Relaxed structures: In3Ga2Al3N8

In In3Ga2Al3N8, every In atom was replaced by Sc or Y. Each began in the structure of In3Ga2Al3N8, and the atoms and the lattice relaxed within its symmetry.

In3Ga2Al3N8 (P3m1), relaxed in PBEsol (VASP):
{"group": "P3m1", "cell": {"a": 3.279, "c": 21.498}, "sites": [["Al", "1a", 0, 0, 0.5024], ["Al", "1c", "2/3", "1/3", 0.129], ["Al", "1c", "2/3", "1/3", 0.6158], ["Ga", "1a", 0, 0, 0.0128], ["Ga", "1a", 0, 0, 0.2456], ["In", "1a", 0, 0, 0.7431], ["In", "1c", "2/3", "1/3", 0.3754], ["In", "1c", "2/3", "1/3", 0.8833], ["N", "1a", 0, 0, 0.1036], ["N", "1a", 0, 0, 0.3351], ["N", "1a", 0, 0, 0.59], ["N", "1a", 0, 0, 0.8426], ["N", "1c", "2/3", "1/3", 0.2169], ["N", "1c", "2/3", "1/3", 0.477], ["N", "1c", "2/3", "1/3", 0.7028], ["N", "1c", "2/3", "1/3", 0.9846]]}

In3Ga2Al3N8 (P3m1), relaxed in r2SCAN (VASP):
{"group": "P3m1", "cell": {"a": 3.283, "c": 21.532}, "sites": [["Al", "1a", 0, 0, 0.5027], ["Al", "1c", "2/3", "1/3", 0.1294], ["Al", "1c", "2/3", "1/3", 0.6156], ["Ga", "1a", 0, 0, 0.0132], ["Ga", "1a", 0, 0, 0.2456], ["In", "1a", 0, 0, 0.7426], ["In", "1c", "2/3", "1/3", 0.3754], ["In", "1c", "2/3", "1/3", 0.8832], ["N", "1a", 0, 0, 0.104], ["N", "1a", 0, 0, 0.3351], ["N", "1a", 0, 0, 0.5899], ["N", "1a", 0, 0, 0.8424], ["N", "1c", "2/3", "1/3", 0.2168], ["N", "1c", "2/3", "1/3", 0.4772], ["N", "1c", "2/3", "1/3", 0.7022], ["N", "1c", "2/3", "1/3", 0.9846]]}

Sc3Ga2Al3N8 (P3m1), relaxed in PBEsol (VASP):
{"group": "P3m1", "cell": {"a": 3.264, "c": 20.919}, "sites": [["Al", "1a", 0, 0, 0.5024], ["Al", "1c", "2/3", "1/3", 0.1276], ["Al", "1c", "2/3", "1/3", 0.6175], ["Ga", "1a", 0, 0, 0.009], ["Ga", "1a", 0, 0, 0.2472], ["N", "1a", 0, 0, 0.1032], ["N", "1a", 0, 0, 0.3402], ["N", "1a", 0, 0, 0.593], ["N", "1a", 0, 0, 0.8425], ["N", "1c", "2/3", "1/3", 0.2189], ["N", "1c", "2/3", "1/3", 0.4765], ["N", "1c", "2/3", "1/3", 0.7075], ["N", "1c", "2/3", "1/3", 0.9805], ["Sc", "1a", 0, 0, 0.7414], ["Sc", "1c", "2/3", "1/3", 0.3744], ["Sc", "1c", "2/3", "1/3", 0.8783]]}

Sc3Ga2Al3N8 (P3m1), relaxed in r2SCAN (VASP):
{"group": "P3m1", "cell": {"a": 3.269, "c": 21.021}, "sites": [["Al", "1a", 0, 0, 0.5028], ["Al", "1c", "2/3", "1/3", 0.1281], ["Al", "1c", "2/3", "1/3", 0.6173], ["Ga", "1a", 0, 0, 0.0097], ["Ga", "1a", 0, 0, 0.247], ["N", "1a", 0, 0, 0.1036], ["N", "1a", 0, 0, 0.3398], ["N", "1a", 0, 0, 0.5927], ["N", "1a", 0, 0, 0.8422], ["N", "1c", "2/3", "1/3", 0.2186], ["N", "1c", "2/3", "1/3", 0.4769], ["N", "1c", "2/3", "1/3", 0.7064], ["N", "1c", "2/3", "1/3", 0.9809], ["Sc", "1a", 0, 0, 0.7409], ["Sc", "1c", "2/3", "1/3", 0.3745], ["Sc", "1c", "2/3", "1/3", 0.8786]]}

Y3Ga2Al3N8 (P3m1), relaxed in PBE (Quantum ESPRESSO):
{"group": "P3m1", "cell": {"a": 3.39, "c": 22.014}, "sites": [["Al", "1a", 0, 0, 0.5039], ["Al", "1c", "2/3", "1/3", 0.1304], ["Al", "1c", "2/3", "1/3", 0.6119], ["Ga", "1a", 0, 0, 0.0181], ["Ga", "1a", 0, 0, 0.2434], ["N", "1a", 0, 0, 0.108], ["N", "1a", 0, 0, 0.3323], ["N", "1a", 0, 0, 0.5898], ["N", "1a", 0, 0, 0.8424], ["N", "1c", "2/3", "1/3", 0.2173], ["N", "1c", "2/3", "1/3", 0.4792], ["N", "1c", "2/3", "1/3", 0.6973], ["N", "1c", "2/3", "1/3", 0.9911], ["Y", "1a", 0, 0, 0.7373], ["Y", "1c", "2/3", "1/3", 0.3726], ["Y", "1c", "2/3", "1/3", 0.8849]]}

Y3Ga2Al3N8 (P3m1), relaxed in r2SCAN (VASP):
{"group": "P3m1", "cell": {"a": 3.363, "c": 21.91}, "sites": [["Al", "1a", 0, 0, 0.5038], ["Al", "1c", "2/3", "1/3", 0.1305], ["Al", "1c", "2/3", "1/3", 0.6118], ["Ga", "1a", 0, 0, 0.019], ["Ga", "1a", 0, 0, 0.2425], ["N", "1a", 0, 0, 0.1083], ["N", "1a", 0, 0, 0.331], ["N", "1a", 0, 0, 0.5896], ["N", "1a", 0, 0, 0.8429], ["N", "1c", "2/3", "1/3", 0.2168], ["N", "1c", "2/3", "1/3", 0.4791], ["N", "1c", "2/3", "1/3", 0.6969], ["N", "1c", "2/3", "1/3", 0.9924], ["Y", "1a", 0, 0, 0.7375], ["Y", "1c", "2/3", "1/3", 0.372], ["Y", "1c", "2/3", "1/3", 0.886]]}

Sc3Ga2Al3N8 (P3m1), held on the lattice of In3Ga2Al3N8, relaxed in PBE (Quantum ESPRESSO):
{"group": "P3m1", "cell": {"a": 3.31, "c": 21.693}, "sites": [["Al", "1a", 0, 0, 0.5032], ["Al", "1c", "2/3", "1/3", 0.1283], ["Al", "1c", "2/3", "1/3", 0.6183], ["Ga", "1a", 0, 0, 0.0093], ["Ga", "1a", 0, 0, 0.2478], ["N", "1a", 0, 0, 0.1029], ["N", "1a", 0, 0, 0.3402], ["N", "1a", 0, 0, 0.5926], ["N", "1a", 0, 0, 0.8419], ["N", "1c", "2/3", "1/3", 0.2182], ["N", "1c", "2/3", "1/3", 0.4762], ["N", "1c", "2/3", "1/3", 0.707], ["N", "1c", "2/3", "1/3", 0.9792], ["Sc", "1a", 0, 0, 0.7417], ["Sc", "1c", "2/3", "1/3", 0.375], ["Sc", "1c", "2/3", "1/3", 0.8781]]}

Sc3Ga2Al3N8 (P3m1), held on the lattice of In3Ga2Al3N8, relaxed in r2SCAN (VASP):
{"group": "P3m1", "cell": {"a": 3.283, "c": 21.532}, "sites": [["Al", "1a", 0, 0, 0.5031], ["Al", "1c", "2/3", "1/3", 0.1287], ["Al", "1c", "2/3", "1/3", 0.6176], ["Ga", "1a", 0, 0, 0.0103], ["Ga", "1a", 0, 0, 0.2474], ["N", "1a", 0, 0, 0.1034], ["N", "1a", 0, 0, 0.3392], ["N", "1a", 0, 0, 0.5921], ["N", "1a", 0, 0, 0.842], ["N", "1c", "2/3", "1/3", 0.2182], ["N", "1c", "2/3", "1/3", 0.4764], ["N", "1c", "2/3", "1/3", 0.7059], ["N", "1c", "2/3", "1/3", 0.9806], ["Sc", "1a", 0, 0, 0.7414], ["Sc", "1c", "2/3", "1/3", 0.3747], ["Sc", "1c", "2/3", "1/3", 0.879]]}
